Relaxed structures: Zn5SSe2Te2

In Zn5SSe2Te2, every Zn atom was replaced by Cd or Hg. Each began in the structure of Zn5SSe2Te2, and the atoms and the lattice relaxed within its symmetry.

Cd5SSe2Te2 (R3m), relaxed in PBEsol:
{"group": "R3m", "cell": {"a": 4.378, "c": 53.688}, "sites": [["Cd", "3a", 0, 0, 0.0963], ["Cd", "3a", 0, 0, 0.3061], ["Cd", "3a", 0, 0, 0.4941], ["Cd", "3a", 0, 0, 0.7036], ["Cd", "3a", 0, 0, 0.9003], ["S", "3a", 0, 0, 0.7507], ["Se", "3a", 0, 0, 0.1455], ["Se", "3a", 0, 0, 0.3549], ["Te", "3a", 0, 0, 0.5464], ["Te", "3a", 0, 0, 0.9522]]}

Hg5SSe2Te2 (R3m), relaxed in PBEsol:
{"group": "R3m", "cell": {"a": 4.406, "c": 54.065}, "sites": [["Hg", "3a", 0, 0, 0.0962], ["Hg", "3a", 0, 0, 0.3058], ["Hg", "3a", 0, 0, 0.4945], ["Hg", "3a", 0, 0, 0.7035], ["Hg", "3a", 0, 0, 0.9005], ["S", "3a", 0, 0, 0.7507], ["Se", "3a", 0, 0, 0.1457], ["Se", "3a", 0, 0, 0.3544], ["Te", "3a", 0, 0, 0.5467], ["Te", "3a", 0, 0, 0.952]]}
